Cs3AuBr2 (I4/mmm)

Cs3AuBr2 was derived from Rb3AuI2 (I4/mmm) by replacing Rb by Cs, then replacing I by Br.

Method
We optimised the atoms and lattice with plane-wave r2SCAN in our DFT code, keeping the symmetry. For comparison we relaxed it with PBEsol (our DFT code), the machine-learned potential MACE-MPA-0 and r2SCAN+rVV10 (our DFT code).

Computing times, on virtual CPUs of a shared AMD EPYC server
Method | k-points | One run
r2SCAN (our DFT code) | 5×5×5 | 40 s on 1 CPU
PBEsol (our DFT code) | 5×5×5 | 24 s on 1 CPU
r2SCAN+rVV10 (our DFT code) | 5×5×5 | 41 s on 2 CPUs
mBEEF (VASP) | 5×5×5 | not given
HSE06 (Quantum ESPRESSO) | 3×3×3 | not given
DD-RSH-CAM (VASP) | 3×3×3 | not given
MACE-MPA-0 | n/a | under 1 s on 1 CPU
One run is the wall time to compute the 6-atom cell from scratch, at fixed geometry with those k-points, plus any analysis of its bands, orbitals and charges, which differs between methods. One run of DD-RSH-CAM (VASP) leaves out the run for its permittivity.

The formation energy's elemental references include the Br2 molecule.

Structure
The crystal is tetragonal (I4/mmm). Its primitive cell in fractional coordinates:
a, b, c = 5.164, 5.164, 11.55 Å; α, β, γ = 102.92°, 77.08°, 90°
Cs 0 0 0
Cs 0.3334 0.6666 0.3331
Cs 0.6666 0.3334 0.6669
Br 0.1666 0.8334 0.6669
Br 0.8334 0.1666 0.3331
Au 0.5 0.5 0

Properties
Property | r2SCAN | PBEsol | MACE-MPA-0 | r2SCAN+rVV10
Band gap (eV) | 3.09 | 2.70 | n/a | 2.97
Formation energy (eV/atom) | −1.513 | −1.307 | −1.392 | −1.526
Volume per atom (Å³) | 48.70 | 46.09 | 49.14 | 46.58
Bulk modulus (GPa) | n/a | 12 | 8 | n/a
Harmonic-mean electron mass (m_e) | 0.512 | 0.473 | n/a | 0.491
Harmonic-mean hole mass (m_e) | 0.98 | 0.80 | n/a | 0.87
Mean electronic permittivity | 2.81 | 3.07 | n/a | n/a
Shear modulus (GPa) | n/a | 5 | 4 | n/a

In r2SCAN the gap is direct; the valence edge is mainly Au s. The hybrid DD-RSH-CAM in the program VASP disagrees on the band gap, giving 4.59 eV.

Stability
At 0 K, r2SCAN finds a vibration that is very soft or unstable, though local-orbital rev-vdW-DF2 in the program CP2K finds no imaginary vibration at the zone centre.